Relaxed structures: SnSe2

In SnSe2, one Sn atom in 9 was replaced by Co, Au or Pb. All runs used one cell of 27 atoms, in which the atoms and the lattice relaxed.

SnSe2 (P-3m1), relaxed in LDA (Quantum ESPRESSO):
{"group": "P-3m1", "cell": {"a": 3.807, "c": 5.842}, "sites": [["Se", "2d", "1/3", "2/3", 0.2698], ["Sn", "1a", 0, 0, 0]]}

Co substituting for Sn in SnSe2 (P-3m1), 1 in 9, spin-polarized, relaxed in r2SCAN+rVV10 (our DFT code):
{"group": "R-3m", "cell": {"a": 11.449, "c": 18.043}, "sites": [["Co", "3a", 0, 0, 0], ["Se", "18h", 0.0997, 0.1995, 0.9219], ["Se", "18h", 0.1101, 0.2203, 0.58], ["Se", "18h", 0.1109, 0.5554, 0.9122], ["Sn", "6c", 0, 0, 0.3326], ["Sn", "18f", 0, 0.3312, 0]]}

Co substituting for Sn in SnSe2 (P-3m1), 1 in 9, spin-polarized, relaxed in rVV10 (our DFT code):
{"group": "R-3m", "cell": {"a": 11.77, "c": 17.64}, "sites": [["Co", "3a", 0, 0, 0], ["Se", "18h", 0.098, 0.196, 0.9182], ["Se", "18h", 0.1097, 0.2193, 0.5765], ["Se", "18h", 0.1103, 0.5551, 0.9077], ["Sn", "6c", 0, 0, 0.3314], ["Sn", "18f", 0, 0.3303, 0]]}

Au substituting for Sn in SnSe2 (P-3m1), 1 in 9, relaxed in r2SCAN+rVV10 (our DFT code) (doubtful: the cells may differ in a second way, such as a distortion that only some of them made, so their differences needn't come from the stated change):
{"group": "C2/m", "cell": {"a": 13.801, "b": 11.507, "c": 8.848, "beta": 101.08}, "sites": [["Au", "2d", 0, 0.5, 0.5], ["Se", "4i", 0.009, 0.5, 0.8688], ["Se", "4i", 0.1418, 0, 0.5183], ["Se", "4i", 0.2033, 0, 0.1404], ["Se", "8j", 0.0179, 0.1622, 0.8148], ["Se", "8j", 0.1318, 0.3486, 0.5402], ["Se", "8j", 0.1995, 0.3263, 0.1681], ["Sn", "4h", 0, 0.1674, 0.5], ["Sn", "4i", 0.1639, 0, 0.829], ["Sn", "8j", 0.158, 0.3307, 0.855]]}

Au substituting for Sn in SnSe2 (P-3m1), 1 in 9, relaxed in rVV10 (our DFT code) (doubtful: the cells may differ in a second way, such as a distortion that only some of them made, so their differences needn't come from the stated change):
{"group": "C2/m", "cell": {"a": 13.693, "b": 11.842, "c": 8.961, "beta": 98.62}, "sites": [["Au", "2d", 0, 0.5, 0.5], ["Se", "4i", 0.0073, 0.5, 0.8672], ["Se", "4i", 0.1465, 0, 0.5156], ["Se", "4i", 0.1975, 0, 0.144], ["Se", "8j", 0.0134, 0.1637, 0.8174], ["Se", "8j", 0.1344, 0.3488, 0.5363], ["Se", "8j", 0.1946, 0.3275, 0.1703], ["Sn", "4h", 0, 0.1668, 0.5], ["Sn", "4i", 0.1629, 0, 0.8292], ["Sn", "8j", 0.1597, 0.3306, 0.8535]]}

Pb substituting for Sn in SnSe2 (P-3m1), 1 in 9, relaxed in r2SCAN+rVV10 (our DFT code):
{"group": "R-3m", "cell": {"a": 11.541, "c": 18.534}, "sites": [["Pb", "3a", 0, 0, 0], ["Se", "18h", 0.1036, 0.5518, 0.5801], ["Se", "18h", 0.1109, 0.5554, 0.2483], ["Se", "18h", 0.1109, 0.2218, 0.2489], ["Sn", "6c", 0, 0, 0.3341], ["Sn", "18f", 0, 0.3341, 0]]}

Pb substituting for Sn in SnSe2 (P-3m1), 1 in 9, relaxed in rVV10 (our DFT code):
{"group": "R-3m", "cell": {"a": 11.909, "c": 17.779}, "sites": [["Pb", "3a", 0, 0, 0], ["Se", "18h", 0.1008, 0.5504, 0.5732], ["Se", "18h", 0.1101, 0.555, 0.2425], ["Se", "18h", 0.1107, 0.2213, 0.2444], ["Sn", "6c", 0, 0, 0.3351], ["Sn", "18f", 0, 0.3341, 0]]}

Pb substituting for Sn in SnSe2 (P-3m1), 1 in 9, relaxed in LDA (Quantum ESPRESSO):
{"group": "R-3m", "cell": {"a": 11.511, "c": 17.177}, "sites": [["Pb", "3a", 0, 0, 0], ["Se", "18h", 0.102, 0.551, 0.5723], ["Se", "18h", 0.1106, 0.5553, 0.2418], ["Se", "18h", 0.111, 0.2219, 0.2431], ["Sn", "6c", 0, 0, 0.3342], ["Sn", "18f", 0, 0.3333, 0]]}
